Crystal record: GaBi3Se3Te3 (Pm)

This crystal was derived from InSb3Se3Te3 (Pm; itself made from Sb2Te3 by substitution) by replacing In by Ga, then replacing Sb by Bi.

The geometry is from r2SCAN+rVV10 (our DFT code, 500 eV cutoff) under symmetry constraints. Single-point runs followed with the hybrid HSE06 (VASP).

Computing times, on virtual CPUs of a shared AMD EPYC server
Method | k-points | One run
r2SCAN+rVV10 (our DFT code) | 4×6×3 | 64 s on 2 CPUs
MS-B86bl (VASP) | 4×6×3 | not given
revTPSS (VASP) | 4×6×3 | not given
Hartree-Fock (our DFT code) | 2×4×2 | 5.5 min on 2 CPUs
HSE06 (VASP) | 2×4×2 | not given
One run is the wall time to compute the 10-atom cell from scratch, at fixed geometry with those k-points, plus any analysis of its bands, orbitals and charges, which differs between methods.

A machine-learned potential finds that this structure, once disturbed, distorts and gains at least 12 meV per atom. Spin-orbit coupling is left out of the properties listed below, though the crystal holds Bi and Te.

data_GaBi3Se3Te3
_symmetry_space_group_name_H-M 'Pm'
_symmetry_Int_Tables_number 6
_cell_length_a 7.288
_cell_length_b 4.153
_cell_length_c 10.266
_cell_angle_alpha 90
_cell_angle_beta 101.56
_cell_angle_gamma 90
loop_
_atom_site_label
_atom_site_fract_x
_atom_site_fract_y
_atom_site_fract_z
Se1 0.0159 0 0.9712
Se2 0.2752 0.5 0.3657
Se3 0.7401 0.5 0.6523
Ga1 0.0621 0.5 0.7819
Bi1 0.6227 0 0.8109
Bi2 0.3891 0 0.2144
Bi3 0.8977 0.5 0.1762
Te1 0.7895 0 0.3601
Te2 0.208 0 0.6633
Te3 0.4997 0.5 0.0039

At 0 K, r2SCAN+rVV10 finds it unstable, with imaginary vibration at the zone centre (down to 72i cm⁻¹).

Band gap (eV): r2SCAN+rVV10 gives 0.33, HSE06 gives 0.63
Formation energy (eV/atom): r2SCAN+rVV10 gives −0.311
Volume per atom (Å³): r2SCAN+rVV10 gives 30.45
Harmonic-mean electron mass (m_e): r2SCAN+rVV10 gives 0.355

In r2SCAN+rVV10 the gap is indirect; the valence edge is mainly Se p and Te p. Hartree-Fock typically makes a semiconductor's gap 5.9 eV too wide. Hartree-Fock in our DFT code disagrees on the band gap, giving 4.81 eV. Local-orbital LDA in the program CP2K disagrees on the band gap, giving 0.00 eV.